Relaxed structures: V3Mo

In V3Mo, every V atom was replaced by Ti, Ta or W. Each began in the structure of V3Mo, and the atoms and the lattice relaxed within its symmetry.

Ta3Mo (Immm), relaxed in PBEsol:
{"group": "Immm", "cell": {"a": 3.22, "b": 4.597, "c": 9.187}, "sites": [["Mo", "2c", 0, 0, 0.5], ["Ta", "2a", 0, 0, 0], ["Ta", "4j", 0, 0.5, 0.2399]]}

Ti3Mo (Immm), held on the lattice of V3Mo, relaxed in PBEsol:
{"group": "Immm", "cell": {"a": 3.004, "b": 4.256, "c": 8.453}, "sites": [["Mo", "2c", 0, 0, 0.5], ["Ti", "2a", 0, 0, 0], ["Ti", "4j", 0, 0.5, 0.2354]]}

Ti3Mo (Immm), held on the lattice of V3Mo, relaxed in r2SCAN:
{"group": "Immm", "cell": {"a": 3.028, "b": 4.282, "c": 8.523}, "sites": [["Mo", "2c", 0, 0, 0.5], ["Ti", "2a", 0, 0, 0], ["Ti", "4j", 0, 0.5, 0.2328]]}
